Sc6ZnTe2 (P-62m)

The starting structure is a calculated one from the Alexandria database (agm002184193).

Method
Structure relaxed by r2SCAN in our DFT code. Also run on that structure: the hybrid HSE06 (our DFT code). Relaxed separately: PBEsol (our DFT code) and the machine-learned potential PET-OMat-S.

Computing times, on virtual CPUs of a shared AMD EPYC server
Method | k-points | One run
r2SCAN (our DFT code) | 5×5×8 | 60 s on 1 CPU
r2SCAN (VASP) | 5×5×8 | not given
PBEsol (our DFT code) | 5×5×8 | 36 s on 1 CPU
r2SCAN+SOC (our DFT code) | 5×5×8 | 86 s on 2 CPUs
HSE06 (our DFT code) | 5×5×8 | 1.9 min on 6 CPUs
HISS (our DFT code) | 5×5×8 | 2.1 min on 6 CPUs
PET-OMat-S | n/a | under 1 s on 1 CPU
One run is the wall time to compute the 9-atom cell from scratch, at fixed geometry with those k-points, plus any analysis of its bands, orbitals and charges, which differs between methods.

HSE06 tends to make a metal's bands too wide and its moments too large, so a GGA is often nearer to measurement. The density of states is a broadened average over interpolated bands, and can be 20% or more from the value at the Fermi level itself.

Structure
{"space_group": "P-62m (No. 189)", "abc_angstrom": [7.753, 7.753, 3.859], "angles": [90, 90, 120], "sites": [["Sc", "3f", 0, 0.6039, 0], ["Sc", "3g", 0, 0.2458, 0.5], ["Zn", "1a", 0, 0, 0], ["Te", "2d", 0.3333, 0.6667, 0.5]]}

Properties
Property | r2SCAN | HSE06 | PBEsol | PET-OMat-S
Formation energy (eV/atom) | −0.726 | n/a | −0.680 | −0.627
Volume per atom (Å³) | 22.32 | n/a | 21.49 | 22.56
Bulk modulus (GPa) | n/a | n/a | 77 | 69
Density of states at E_F (states/eV per atom) | 1.06 | 0.72 | 1.18 | n/a
Shear modulus (GPa) | n/a | n/a | 49 | 36
Debye temperature from elasticity (K) | n/a | n/a | 368 | 319
Highest phonon at Γ (cm⁻¹) | n/a | n/a | 243 | 224

It has no band gap in r2SCAN, and the states at the Fermi level are mainly Sc d. It has none in HSE06 or HISS either.

Stability
At 0 K, PBEsol finds no imaginary vibration at the zone centre.